Relaxed structures: Pd5Ag7Sn3Sb

In Pd5Ag7Sn3Sb, one Ag atom in 14 (site 6 of 7) was replaced by Zn or Pb. All runs used one cell of 32 atoms, in which the atoms and the lattice relaxed.

Pd5Ag7Sn3Sb (Pm), relaxed in r2SCAN:
{"group": "Pm", "cell": {"a": 5.901, "b": 4.706, "c": 10.141, "beta": 90.68}, "sites": [["Ag", "1a", 0.2464, 0, 0.5802], ["Ag", "1a", 0.5049, 0, 0.3422], ["Ag", "1a", 0.7333, 0, 0.0753], ["Ag", "1a", 0.759, 0, 0.5847], ["Ag", "1b", 0.0058, 0.5, 0.6649], ["Ag", "1b", 0.2601, 0.5, 0.9235], ["Ag", "1b", 0.7506, 0.5, 0.9149], ["Pd", "1a", 0.2512, 0, 0.0896], ["Pd", "1a", 0.4992, 0, 0.8207], ["Pd", "1b", 0.2445, 0.5, 0.4147], ["Pd", "1b", 0.7537, 0.5, 0.4175], ["Pd", "1b", 0.9836, 0.5, 0.1701], ["Sb", "1a", 0.0055, 0, 0.3242], ["Sn", "1a", 0.0172, 0, 0.8488], ["Sn", "1b", 0.4819, 0.5, 0.1766], ["Sn", "1b", 0.5032, 0.5, 0.652]]}

Pd5Ag7Sn3Sb (Pm), relaxed in PBEsol:
{"group": "Pm", "cell": {"a": 5.816, "b": 4.658, "c": 10.085, "beta": 90.54}, "sites": [["Ag", "1a", 0.2478, 0, 0.5802], ["Ag", "1a", 0.504, 0, 0.341], ["Ag", "1a", 0.7361, 0, 0.0762], ["Ag", "1a", 0.7573, 0, 0.5833], ["Ag", "1b", 0.0049, 0.5, 0.6649], ["Ag", "1b", 0.2581, 0.5, 0.9233], ["Ag", "1b", 0.751, 0.5, 0.9166], ["Pd", "1a", 0.2509, 0, 0.0875], ["Pd", "1a", 0.5008, 0, 0.8226], ["Pd", "1b", 0.2445, 0.5, 0.4155], ["Pd", "1b", 0.7536, 0.5, 0.4176], ["Pd", "1b", 0.9852, 0.5, 0.17], ["Sb", "1a", 0.0052, 0, 0.3244], ["Sn", "1a", 0.0141, 0, 0.8457], ["Sn", "1b", 0.4834, 0.5, 0.1757], ["Sn", "1b", 0.503, 0.5, 0.6555]]}

Pd5Ag7Sn3Sb (Pm), relaxed in HSE06:
{"group": "Pm", "cell": {"a": 5.917, "b": 4.718, "c": 10.13, "beta": 90.78}, "sites": [["Ag", "1a", 0.2464, 0, 0.5793], ["Ag", "1a", 0.5059, 0, 0.3415], ["Ag", "1a", 0.7321, 0, 0.0763], ["Ag", "1a", 0.76, 0, 0.5851], ["Ag", "1b", 0.0075, 0.5, 0.666], ["Ag", "1b", 0.261, 0.5, 0.9233], ["Ag", "1b", 0.7505, 0.5, 0.9142], ["Pd", "1a", 0.2499, 0, 0.0912], ["Pd", "1a", 0.4976, 0, 0.8195], ["Pd", "1b", 0.2441, 0.5, 0.4136], ["Pd", "1b", 0.7542, 0.5, 0.4172], ["Pd", "1b", 0.9835, 0.5, 0.1712], ["Sb", "1a", 0.006, 0, 0.3239], ["Sn", "1a", 0.018, 0, 0.8504], ["Sn", "1b", 0.4794, 0.5, 0.1773], ["Sn", "1b", 0.5038, 0.5, 0.65]]}

Zn substituting for Ag (site 6 of 7) in Pd5Ag7Sn3Sb (Pm), 1 in 14, relaxed in r2SCAN:
32
Lattice="-5.8748 -4.6828 0.0539 5.8748 -4.6828 -0.0539 -0.0932 4.6828 10.2082" pbc="T T T"
Ag -1.542 -7.044 0.772
Ag -1.542 -2.322 0.772
Ag 1.439 -7.028 0.861
Ag 1.439 -2.337 0.861
Sn -0.143 0 1.546
Sn -0.118 -4.683 1.566
Pd -2.924 -4.683 1.819
Pd 2.897 -4.683 1.861
Ag -0.058 -7.019 3.442
Ag -0.058 -2.346 3.442
Sn 2.891 -2.357 3.506
Sn -2.984 -2.326 3.56
Ag 1.393 0 4.141
Ag -1.483 -4.683 4.254
Ag 1.384 -4.683 4.326
Ag -1.468 0 4.37
Pd 4.37 -2.243 5.942
Pd -4.431 -2.515 6.021
Pd -1.505 -2.44 5.996
Pd 1.444 -2.168 5.968
Zn 2.905 0 6.532
Ag -3.022 0 6.767
Sb -0.062 -4.683 6.908
Sb -0.109 0 6.937
Sn -2.926 -2.367 8.424
Sn 2.949 -2.316 8.37
Pd 0.018 -2.347 8.462
Pd 0.018 2.347 8.462
Pd 4.265 0 9.169
Pd -1.577 0 9.322
Ag -4.408 0 9.499
Ag 1.458 0 9.454

Zn substituting for Ag (site 6 of 7) in Pd5Ag7Sn3Sb (Pm), 1 in 14, relaxed in PBEsol:
32
Lattice="-5.8005 -4.6384 0.0394 5.8005 -4.6384 -0.0394 -0.0677 4.6384 10.129" pbc="T T T"
Ag -1.507 -6.976 0.773
Ag 1.425 -6.957 0.84
Ag -1.507 -2.301 0.773
Ag 1.425 -2.319 0.84
Sn -0.096 -4.638 1.579
Sn -0.114 0 1.566
Pd -2.906 -4.638 1.792
Pd 2.865 -4.638 1.814
Ag -0.04 -6.955 3.414
Ag -0.04 -2.322 3.414
Sn -2.934 -2.307 3.492
Sn 2.867 -2.331 3.453
Ag -1.459 -4.638 4.221
Ag 1.392 0 4.152
Ag 1.387 -4.638 4.288
Ag -1.451 0 4.317
Pd -1.467 -2.407 5.941
Pd 1.433 -2.185 5.923
Pd 4.333 -2.231 5.902
Pd -4.367 -2.453 5.963
Zn 2.877 0 6.497
Ag -2.96 0 6.712
Sb -0.036 -4.638 6.853
Sb -0.095 0 6.876
Sn 2.924 -2.303 8.327
Sn -2.876 -2.335 8.366
Pd 0.023 -2.322 8.403
Pd 0.023 2.322 8.403
Pd 4.237 0 9.136
Pd -1.538 0 9.272
Ag -4.348 0 9.405
Ag 1.448 0 9.358

Zn substituting for Ag (site 6 of 7) in Pd5Ag7Sn3Sb (Pm), 1 in 14, relaxed in HSE06:
32
Lattice="-5.8925 -4.6949 0.0536 5.8925 -4.6949 -0.0536 -0.0931 4.6949 10.1938" pbc="T T T"
Ag -1.549 -7.066 0.776
Ag -1.549 -2.324 0.776
Ag 1.446 -7.045 0.864
Ag 1.446 -2.345 0.864
Sn -0.122 -4.695 1.548
Sn -0.143 0 1.529
Pd -2.924 -4.695 1.826
Pd 2.908 -4.695 1.871
Ag -0.066 -7.037 3.421
Ag -0.066 -2.352 3.421
Sn 2.897 -2.362 3.521
Sn -2.995 -2.333 3.575
Ag 1.394 0 4.137
Ag -1.494 -4.695 4.259
Ag 1.38 -4.695 4.314
Ag -1.473 0 4.367
Pd 4.384 -2.25 5.944
Pd -4.449 -2.515 6.017
Pd -1.508 -2.445 5.998
Pd 1.443 -2.18 5.963
Zn 2.902 0 6.552
Ag -3.036 0 6.764
Sb -0.061 -4.695 6.894
Sb -0.114 0 6.928
Sn -2.919 -2.362 8.412
Pd 0.017 -2.357 8.439
Sn 2.973 -2.333 8.358
Pd 0.017 2.357 8.439
Pd 4.281 0 9.133
Pd -1.569 0 9.3
Ag 1.471 0 9.416
Ag -4.414 0 9.474

Pb substituting for Ag (site 6 of 7) in Pd5Ag7Sn3Sb (Pm), 1 in 14, relaxed in r2SCAN:
32
Lattice="-5.9757 -4.7169 0.0546 5.9757 -4.7169 -0.0546 -0.0953 4.7169 10.227" pbc="T T T"
Ag -1.542 -7.081 0.818
Ag -1.542 -2.352 0.818
Ag 1.488 -7.086 0.883
Ag 1.488 -2.348 0.883
Sn -0.19 0 1.509
Sn -0.07 -4.717 1.561
Pd 2.977 -4.717 1.795
Pd -2.896 -4.717 1.882
Ag -0.072 -7.073 3.419
Ag -0.072 -2.361 3.419
Sn 2.951 -2.34 3.524
Sn -3.024 -2.377 3.578
Ag 1.302 0 4.03
Ag 1.479 -4.717 4.208
Ag -1.356 -4.717 4.26
Ag -1.527 0 4.322
Pd 1.391 -2.388 5.897
Pd 4.46 -2.369 5.943
Pd -4.584 -2.328 5.951
Pd -1.515 -2.347 5.997
Pb 2.844 0 6.553
Ag -3.095 0 6.766
Sb 0.029 -4.717 6.941
Sb -0.277 0 7.02
Pd 0.023 -2.382 8.475
Sn 3.013 -2.435 8.483
Sn -2.963 -2.282 8.537
Pd 0.023 2.382 8.475
Pd 4.321 0 9.225
Pd -1.586 0 9.406
Ag 1.481 0 9.47
Ag -4.482 0 9.584

Pb substituting for Ag (site 6 of 7) in Pd5Ag7Sn3Sb (Pm), 1 in 14, relaxed in PBEsol:
32
Lattice="-5.8919 -4.672 0.04 5.8919 -4.672 -0.04 -0.0697 4.672 10.1475" pbc="T T T"
Ag -1.508 -7.018 0.815
Ag -1.508 -2.326 0.815
Ag 1.468 -7.011 0.86
Ag 1.468 -2.333 0.86
Sn -0.144 0 1.535
Sn -0.054 -4.672 1.569
Pd -2.905 -4.672 1.838
Pd 2.936 -4.672 1.765
Ag -0.055 -7.007 3.391
Ag -0.055 -2.337 3.391
Sn -2.977 -2.353 3.513
Sn 2.915 -2.319 3.473
Ag 1.301 0 4.059
Ag -1.354 -4.672 4.204
Ag 1.462 -4.672 4.189
Ag -1.51 0 4.277
Pd 1.385 -2.357 5.862
Pd -4.507 -2.315 5.902
Pd -1.474 -2.332 5.935
Pd 4.417 -2.34 5.895
Pb 2.842 0 6.527
Ag -3.027 0 6.706
Sb 0.052 -4.672 6.891
Sb -0.242 0 6.95
Sn 2.985 -2.42 8.433
Pd 0.029 -2.349 8.416
Pd 0.029 2.349 8.416
Sn -2.907 -2.252 8.473
Pd 4.3 0 9.19
Pd -1.536 0 9.352
Ag 1.478 0 9.38
Ag -4.416 0 9.476

Pb substituting for Ag (site 6 of 7) in Pd5Ag7Sn3Sb (Pm), 1 in 14, relaxed in HSE06:
32
Lattice="-5.98 -4.7183 0.0579 5.98 -4.7183 -0.0579 -0.1008 4.7183 10.2471" pbc="T T T"
Ag -1.546 -7.085 0.821
Ag -1.546 -2.352 0.821
Ag 1.487 -7.091 0.884
Ag 1.487 -2.346 0.884
Sn -0.196 0 1.508
Sn -0.074 -4.718 1.552
Pd 2.972 -4.718 1.82
Pd -2.892 -4.718 1.893
Ag -0.079 -7.073 3.415
Ag -0.079 -2.363 3.415
Sn 2.95 -2.347 3.541
Sn -3.03 -2.371 3.598
Ag 1.316 0 4.041
Ag 1.469 -4.718 4.235
Ag -1.376 -4.718 4.275
Ag -1.525 0 4.35
Pd 1.391 -2.369 5.916
Pd -1.528 -2.359 6.023
Pd 4.452 -2.359 5.965
Pd -4.589 -2.349 5.974
Pb 2.844 0 6.575
Ag -3.107 0 6.802
Sb 0.022 -4.718 6.944
Sb -0.283 0 7.025
Pd 0.015 -2.384 8.474
Sn 3.028 -2.432 8.492
Pd 0.015 2.384 8.474
Sn -2.952 -2.286 8.55
Pd 4.328 0 9.222
Pd -1.579 0 9.409
Ag 1.481 0 9.471
Ag -4.488 0 9.588
